Crystal record: Ta2Mo2Se5Te3 (P3m1)

This crystal was derived from Ta2W2Se5Te3 (P3m1; itself made from WSe2 by substitution) by replacing W by Mo.

Method
Structure relaxed by PBE+D3(BJ) in the program VASP. Also run on that structure: PBE (GPAW).

Computing times, on virtual CPUs of a shared server
Method | k-points | One run
PBE+D3(BJ) (VASP) | 10×10×1 | not given
PBE (GPAW) | 10×10×1 | 2.7 min on 4 CPUs
One run is the wall time to compute the 12-atom cell from scratch, at fixed geometry with those k-points, plus any analysis of its bands, orbitals and charges, which differs between methods.

The density of states is a broadened average over interpolated bands, and can be 20% or more from the value at the Fermi level itself. The orbitals' densities at the program's own Fermi level add up to more than the PBE+D3(BJ) density of states. Two such values in three are over 10% too low, and some by half. The spins were started parallel, and another order may lie lower.

Structure
The crystal is trigonal (P3m1). Its primitive cell in POSCAR format:
Ta2Mo2Se5Te3
1.0
3.4077 0 0
-1.7039 2.9512 0
0 0 26.2044
Se Te Ta Mo
5 3 2 2
Direct
0 0 0.1855
0.6667 0.3333 0.9362
0 0 0.6935
0.6667 0.3333 0.8075
0 0 0.569
0.6667 0.3333 0.4511
0.6667 0.3333 0.3013
0 0 0.0528
0 0 0.376
0 0 0.8718
0.6667 0.3333 0.1243
0.6667 0.3333 0.6312

Properties
Formation energy (eV/atom): PBE+D3(BJ) gives −0.534
Spin moment per atom (μB): PBE+D3(BJ) gives 0.06, PBE gives 0.00
Volume per atom (Å³): PBE+D3(BJ) gives 21.96
Density of states within 0.4 eV of E_F (states/eV per atom): PBE+D3(BJ) gives 0.42, PBE gives 0.44

It has no band gap in PBE+D3(BJ), and the states at the Fermi level are mainly Ta d and Te p. In GPAW, PBE+D3(BJ) converged to another spin state.